Relaxed structures: TaWS3Te

The amount of N in TaWS3Te was varied, by putting it in place of one S atom (site 3 of 3) in cells of 54, 24 and 12 atoms. In each cell the atoms and the lattice relaxed.

N substituting for S (site 3 of 3) in TaWS3Te (P3m1), 3.7% N, relaxed in PBE+D3(BJ) (VASP):
{"group": "R3m", "cell": {"a": 9.916, "c": 37.128}, "sites": [["N", "3a", 0, 0, 0.2165], ["S", "3a", 0, 0, 0.1463], ["S", "3a", 0, 0, 0.4839], ["S", "3a", 0, 0, 0.5697], ["S", "3a", 0, 0, 0.8174], ["S", "3a", 0, 0, 0.9014], ["S", "9b", 0.1108, 0.2215, 0.0737], ["S", "9b", 0.1108, 0.5554, 0.0739], ["S", "9b", 0.1111, 0.5556, 0.4071], ["S", "18c", 0, 0.3322, 0.4846], ["S", "18c", 0.0019, 0.3343, 0.9018], ["Ta", "9b", 0.1079, 0.2158, 0.1933], ["Ta", "9b", 0.1093, 0.2186, 0.5267], ["Ta", "9b", 0.1102, 0.5551, 0.5259], ["Te", "9b", 0.1107, 0.2213, 0.3152], ["Te", "9b", 0.1109, 0.5555, 0.3152], ["Te", "9b", 0.111, 0.5555, 0.6484], ["W", "3a", 0, 0, 0.034], ["W", "3a", 0, 0, 0.3678], ["W", "3a", 0, 0, 0.7008], ["W", "18c", 0.0002, 0.3334, 0.0342]]}

N substituting for S (site 3 of 3) in TaWS3Te (P3m1), 8.33% N, relaxed in PBE+D3(BJ) (VASP):
{"group": "P3m1", "cell": {"a": 6.592, "c": 12.369}, "sites": [["N", "1a", 0, 0, 0.3266], ["S", "1a", 0, 0, 0.1077], ["S", "1b", "1/3", "2/3", 0.8888], ["S", "3d", 0.3341, 0.167, 0.8887], ["S", "3d", 0.5003, 0.0006, 0.3742], ["S", "3d", 0.5016, 0.0032, 0.1226], ["Ta", "1b", "1/3", "2/3", 0.2455], ["Ta", "3d", 0.3156, 0.1578, 0.2495], ["Te", "1b", "1/3", "2/3", 0.6121], ["Te", "3d", 0.3319, 0.1659, 0.612], ["W", "1a", 0, 0, 0.7704], ["W", "3d", 0, 0.5, 0.7693]]}

N substituting for S (site 3 of 3) in TaWS3Te (P3m1), 16.7% N, relaxed in PBE+D3(BJ) (VASP):
12
Lattice="3.2749 0 0 -1.6375 2.8362 0 0 0 24.1932" pbc="T T T"
S 1.637 0.945 1.62
Ta 0 1.891 3.341
N 1.637 0.945 4.206
Te 0 1.891 7.164
W 1.637 0.945 9.116
S 0 1.891 10.602
S 1.637 0.945 13.45
Ta 0 1.891 15.02
S 1.637 0.945 16.596
Te 0 1.891 19.549
W 1.637 0.945 21.507
S 0 1.891 22.988
